Sn4PbGe3 (P3m1)

This crystal was modelled from Sn4SiGe3 (P3m1; itself made from Ge by substitution) by replacing Si by Pb.

Method
We optimised the atoms and lattice with plane-wave PBE in GPAW, keeping the symmetry. For comparison we relaxed it with the machine-learned potential SevenNet-l3i5.

Computing times, on virtual CPUs of a shared server
Method | k-points | One run
PBE (GPAW) | 10×10×3 | 2.3 min on 4 CPUs
rSCAN (GPAW) | 10×10×3 | 14 min on 8 CPUs
SevenNet-l3i5 | n/a | under 1 s on 1 CPU
One run is the wall time to compute the 8-atom cell from scratch, at fixed geometry with those k-points, plus any analysis of its bands, orbitals and charges, which differs between methods.

The density of states is a broadened average over interpolated bands, and can be 20% or more from the value at the Fermi level itself.

Structure
The crystal is trigonal, P3m1 (No. 156), with a = 4.471 Å, c = 14.881 Å. Its sites are Pb 1a (0, 0, 0.6629); Ge 1b (1/3, 2/3, 0.3999), 1a (0, 0, 0.8498), 1c (2/3, 1/3, 0.1587); Sn 1b (1/3, 2/3, 0.5790), 1b (1/3, 2/3, 0.9074), 1b (1/3, 2/3, 0.1007), 1c (2/3, 1/3, 0.3416).

Properties
Formation energy (eV/atom): PBE gives 0.098, SevenNet-l3i5 gives 0.073
Volume per atom (Å³): PBE gives 32.21, SevenNet-l3i5 gives 31.79
Bulk modulus (GPa): SevenNet-l3i5 gives 46
Density of states at E_F (states/eV per atom): PBE gives 0.15

It has no band gap in PBE.

Stability
At 0 K, SevenNet-l3i5 finds a vibration that is very soft or unstable. In PBE it is unstable against its elements.